Mg5Zn2Se7 (Immm)

This crystal was built from Mg5Zn2O7 (Immm; itself made from MgO by substitution) by replacing O by Se.

How was it computed?
r2SCAN: meta-GGA DFT (VASP), gave the structure
HSE06: hybrid DFT (VASP), at the r2SCAN geometry
PBEsol: plane-wave DFT (VASP), relaxed for itself
SevenNet-l3i5: machine-learned potential, relaxed for itself

Computing times, on virtual CPUs of a shared Intel Xeon server
Method | k-points | One run
r2SCAN (VASP) | 7×7×7 | 3.8 min on 16 CPUs
PBEsol (VASP) | 7×7×7 | 3.3 min on 4 CPUs
rSCAN (VASP) | 7×7×7 | 13 min on 6 CPUs
HSE06 (VASP) | 4×4×4 | 24 min on 16 CPUs
SevenNet-l3i5 | n/a | under 1 s on 1 CPU
One run is the wall time to compute the 14-atom cell from scratch, at fixed geometry with those k-points, plus any analysis of its bands, orbitals and charges, which differs between methods.

Where are the atoms?
data_Mg5Zn2Se7
_symmetry_space_group_name_H-M 'Immm'
_symmetry_Int_Tables_number 71
_cell_length_a 3.836
_cell_length_b 5.429
_cell_length_c 26.836
_cell_angle_alpha 90
_cell_angle_beta 90
_cell_angle_gamma 90
loop_
_atom_site_label
_atom_site_fract_x
_atom_site_fract_y
_atom_site_fract_z
Se1 0.5 0 0.1401
Se2 0 0.5 0.0711
Se3 0.5 0 0
Se4 0 0.5 0.2145
Mg1 0 0 0.3581
Mg2 0 0 0.5
Mg3 0 0 0.2136
Zn1 0 0 0.0706

Mg has 6 Se at 2.70 to 2.75 Å; Zn has 6 Se at 2.67 to 2.71 Å.

What is known of its stability?
At 0 K, SevenNet-l3i5 finds it unstable, with imaginary vibration at the zone centre (down to 67i cm⁻¹).

What does the calculation predict?
Property | r2SCAN | HSE06 | PBEsol | SevenNet-l3i5
Band gap (eV) | 0.62 | 1.03 | 0.18 | n/a
Formation energy (eV/atom) | −1.184 | n/a | −1.007 | −0.981
Volume per atom (Å³) | 19.96 | n/a | 19.70 | 20.51
Harmonic-mean electron mass (m_e) | 0.404 | n/a | n/a | n/a

In r2SCAN the gap is indirect; the valence edge is mainly Se p; the conduction edge is mainly Zn s.